Relaxed structures: HfSe2

In a sheet of HfSe2, a fraction x of the Se atoms was replaced by Te. Every composition used one cell of 12 atoms with 8 of these sites, and the atoms and the in-plane lattice relaxed.

A sheet of Hf4Te3Se5, relaxed in PBE (GPAW):
12
Lattice="7.683 0.0159 0 -3.8277 6.6299 0 0 0 16.2633" pbc="T T F"
Te 5.77 1.121 6.248
Se 1.91 1.108 6.586
Se 0.001 4.415 6.586
Se 3.854 4.435 6.557
Hf 3.845 0.01 8.114
Hf 1.947 3.334 8.097
Hf 5.745 3.343 8.093
Hf 3.854 6.619 8.093
Se 3.855 2.216 9.64
Se 1.932 5.545 9.64
Te 0.005 2.213 9.95
Te -1.903 5.531 9.977

A sheet of Hf4Te7Se, relaxed in PBE (GPAW):
12
Lattice="7.883 0 0 -3.9415 6.8269 0 0 0 16.3994" pbc="T T F"
Te 1.965 1.141 6.39
Te 5.918 1.141 6.39
Te 0 4.545 6.39
Se 3.942 4.551 6.701
Hf 3.942 0 8.178
Hf 2 3.43 8.163
Hf 5.883 3.43 8.163
Hf 3.942 6.793 8.163
Te 0 2.276 9.939
Te 3.942 2.264 9.973
Te -1.961 5.695 9.973
Te 1.961 5.695 9.973
